Relaxed structures: Mo2Ir3Co3

A uniaxial stress strained Mo2Ir3Co3 along [100]. Positive strain is tensile. Indices refer to the conventional cell of the ordered crystal (Pm). On the hexagonal axes of the simpler crystal in which Co and Ir aren't told apart, [100] is of the type <11-20>. The atoms and the rest of the lattice relaxed, so that the only stress is the imposed one.

Mo2Ir3Co3 (Pm), spin-polarized, relaxed in PBEsol (VASP):
{"group": "Pm", "cell": {"a": 5.284, "b": 4.206, "c": 5.299, "beta": 119.6}, "sites": [["Co", "1a", 0.0099, 0, 0.5047], ["Co", "1a", 0.515, 0, 0.0056], ["Co", "1b", 0.6725, 0.5, 0.8441], ["Ir", "1a", 0.5146, 0, 0.5168], ["Ir", "1b", 0.1696, 0.5, 0.3431], ["Ir", "1b", 0.1823, 0.5, 0.8369], ["Mo", "1a", 0.9995, 0, 0.9999], ["Mo", "1b", 0.6777, 0.5, 0.3313]]}

Mo2Ir3Co3 (Pm), +0.5% uniaxial strain along [100], spin-polarized, relaxed in r2SCAN (VASP):
{"group": "Pm", "cell": {"a": 5.345, "b": 4.266, "c": 5.355, "beta": 119.79}, "sites": [["Co", "1a", 0.5079, 0, 0.0121], ["Co", "1a", 0.5114, 0, 0.5174], ["Co", "1b", 0.8272, 0.5, 0.6719], ["Ir", "1a", 0.0044, 0, 0.5189], ["Ir", "1b", 0.3407, 0.5, 0.181], ["Ir", "1b", 0.823, 0.5, 0.1622], ["Mo", "1a", 0.0016, 0, 0.9994], ["Mo", "1b", 0.343, 0.5, 0.6784]]}

Mo2Ir3Co3 (Pm), +0.5% uniaxial strain along [100], spin-polarized, relaxed in PBEsol (VASP):
{"group": "Pm", "cell": {"a": 5.3, "b": 4.2, "c": 5.31, "beta": 119.76}, "sites": [["Co", "1a", 0.0053, 0, 0.5151], ["Co", "1a", 0.5047, 0, 0.0099], ["Co", "1b", 0.8444, 0.5, 0.6722], ["Ir", "1a", 0.5163, 0, 0.5145], ["Ir", "1b", 0.3431, 0.5, 0.1694], ["Ir", "1b", 0.8373, 0.5, 0.1828], ["Mo", "1a", 0.9994, 0, 0.9991], ["Mo", "1b", 0.3317, 0.5, 0.6783]]}

Mo2Ir3Co3 (Pm), +1% uniaxial strain along [100], spin-polarized, relaxed in r2SCAN (VASP):
{"group": "Pm", "cell": {"a": 5.346, "b": 4.261, "c": 5.355, "beta": 119.47}, "sites": [["Co", "1a", 0.508, 0, 0.0121], ["Co", "1a", 0.5119, 0, 0.5176], ["Co", "1b", 0.8266, 0.5, 0.6715], ["Ir", "1a", 0.005, 0, 0.5189], ["Ir", "1b", 0.3404, 0.5, 0.1813], ["Ir", "1b", 0.8225, 0.5, 0.1619], ["Mo", "1a", 0.0016, 0, 0.999], ["Mo", "1b", 0.3431, 0.5, 0.6789]]}

Mo2Ir3Co3 (Pm), +1% uniaxial strain along [100], spin-polarized, relaxed in PBEsol (VASP):
{"group": "Pm", "cell": {"a": 5.301, "b": 4.195, "c": 5.325, "beta": 119.71}, "sites": [["Co", "1a", 0.5052, 0, 0.0099], ["Co", "1a", 0.5102, 0, 0.5152], ["Co", "1b", 0.8272, 0.5, 0.6719], ["Ir", "1a", 0.9986, 0, 0.5144], ["Ir", "1b", 0.3455, 0.5, 0.1833], ["Ir", "1b", 0.826, 0.5, 0.1691], ["Mo", "1a", 0.9997, 0, 0.9986], ["Mo", "1b", 0.3468, 0.5, 0.6788]]}

Mo2Ir3Co3 (Pm), +1.5% uniaxial strain along [100], spin-polarized, relaxed in r2SCAN (VASP):
{"group": "Pm", "cell": {"a": 5.347, "b": 4.256, "c": 5.355, "beta": 119.15}, "sites": [["Co", "1a", 0.508, 0, 0.0121], ["Co", "1a", 0.5124, 0, 0.5179], ["Co", "1b", 0.826, 0.5, 0.6711], ["Ir", "1a", 0.0056, 0, 0.5189], ["Ir", "1b", 0.3402, 0.5, 0.1816], ["Ir", "1b", 0.822, 0.5, 0.1615], ["Mo", "1a", 0.0017, 0, 0.9985], ["Mo", "1b", 0.3432, 0.5, 0.6795]]}

Mo2Ir3Co3 (Pm), +1.5% uniaxial strain along [100], spin-polarized, relaxed in PBEsol (VASP):
{"group": "Pm", "cell": {"a": 5.301, "b": 4.19, "c": 5.327, "beta": 119.39}, "sites": [["Co", "1a", 0.5051, 0, 0.0099], ["Co", "1a", 0.5106, 0, 0.5153], ["Co", "1b", 0.8266, 0.5, 0.6715], ["Ir", "1a", 0.999, 0, 0.5144], ["Ir", "1b", 0.3456, 0.5, 0.1839], ["Ir", "1b", 0.8257, 0.5, 0.1688], ["Mo", "1a", 0.9997, 0, 0.9981], ["Mo", "1b", 0.347, 0.5, 0.6794]]}

Mo2Ir3Co3 (Pm), +1.5% uniaxial strain along [100], other dimensions held, spin-polarized, relaxed in r2SCAN (VASP):
{"group": "Pm", "cell": {"a": 5.364, "b": 4.27, "c": 5.375, "beta": 119.38}, "sites": [["Co", "1a", 0.5082, 0, 0.0123], ["Co", "1a", 0.512, 0, 0.5179], ["Co", "1b", 0.8261, 0.5, 0.6713], ["Ir", "1a", 0.0055, 0, 0.5193], ["Ir", "1b", 0.3403, 0.5, 0.1814], ["Ir", "1b", 0.8222, 0.5, 0.1612], ["Mo", "1a", 0.0019, 0, 0.9988], ["Mo", "1b", 0.3429, 0.5, 0.6792]]}

Mo2Ir3Co3 (Pm), +1.5% uniaxial strain along [100], other dimensions held, spin-polarized, relaxed in PBEsol (VASP):
{"group": "Pm", "cell": {"a": 5.319, "b": 4.206, "c": 5.344, "beta": 119.6}, "sites": [["Co", "1a", 0.5052, 0, 0.01], ["Co", "1a", 0.5104, 0, 0.5153], ["Co", "1b", 0.8268, 0.5, 0.6717], ["Ir", "1a", 0.9989, 0, 0.5145], ["Ir", "1b", 0.3455, 0.5, 0.1835], ["Ir", "1b", 0.8257, 0.5, 0.1688], ["Mo", "1a", 0.9998, 0, 0.9985], ["Mo", "1b", 0.3468, 0.5, 0.679]]}
